Relaxed structures: NaBa3Nb2O9

One point defect at a time was put into NaBa3Nb2O9: O vacancy (next to 2 Nb); Nb vacancy; Na-on-Nb antisite. The perfect cell has 30 atoms. Its lattice was held, and the atoms relaxed.

NaBa3Nb2O9 (P-3m1), relaxed in PBEsol:
{"group": "P-3m1", "cell": {"a": 5.851, "c": 7.261}, "sites": [["Ba", "1b", 0, 0, 0.5], ["Ba", "2d", "1/3", "2/3", 0.8391], ["Na", "1a", 0, 0, 0], ["Nb", "2d", "1/3", "2/3", 0.3283], ["O", "3f", 0, 0.5, 0.5], ["O", "6i", 0.1761, 0.3522, 0.1874]]}

A neutral O vacancy (next to 2 Nb) in NaBa3Nb2O9 (P-3m1), 30-atom cell, relaxed in PBEsol:
{"group": "C2/m", "cell": {"a": 10.134, "b": 5.851, "c": 14.522, "beta": 90.0}, "sites": [["Ba", "2a", 0, 0, 0], ["Ba", "2c", 0, 0, 0.5], ["Ba", "4i", 0.1583, 0.5, 0.6849], ["Ba", "4i", 0.1702, 0.5, 0.1534], ["Na", "4i", 0.0046, 0, 0.252], ["Nb", "4i", 0.1632, 0.5, 0.9129], ["Nb", "4i", 0.1776, 0.5, 0.4103], ["O", "2b", 0, 0.5, 0], ["O", "4e", 0.25, 0.25, 0], ["O", "4f", 0.25, 0.25, 0.5], ["O", "4i", 0.1846, 0, 0.1644], ["O", "4i", 0.1945, 0, 0.676], ["O", "8j", 0.0592, 0.2759, 0.3678], ["O", "8j", 0.0814, 0.2662, 0.8429]]}

A neutral O vacancy (next to 2 Nb) in NaBa3Nb2O9 (P-3m1), 30-atom cell, relaxed in r2SCAN:
{"group": "C2/m", "cell": {"a": 10.206, "b": 5.892, "c": 14.608, "beta": 90.0}, "sites": [["Ba", "2a", 0, 0, 0], ["Ba", "2c", 0, 0, 0.5], ["Ba", "4i", 0.1598, 0.5, 0.3154], ["Ba", "4i", 0.1698, 0.5, 0.8458], ["Na", "4i", 0.004, 0, 0.7493], ["Nb", "4i", 0.1636, 0.5, 0.087], ["Nb", "4i", 0.1788, 0.5, 0.5901], ["O", "2b", 0, 0.5, 0], ["O", "4e", 0.25, 0.25, 0], ["O", "4f", 0.25, 0.25, 0.5], ["O", "4i", 0.1841, 0, 0.8368], ["O", "4i", 0.1915, 0, 0.3261], ["O", "8j", 0.0628, 0.2763, 0.6335], ["O", "8j", 0.0831, 0.2675, 0.1571]]}
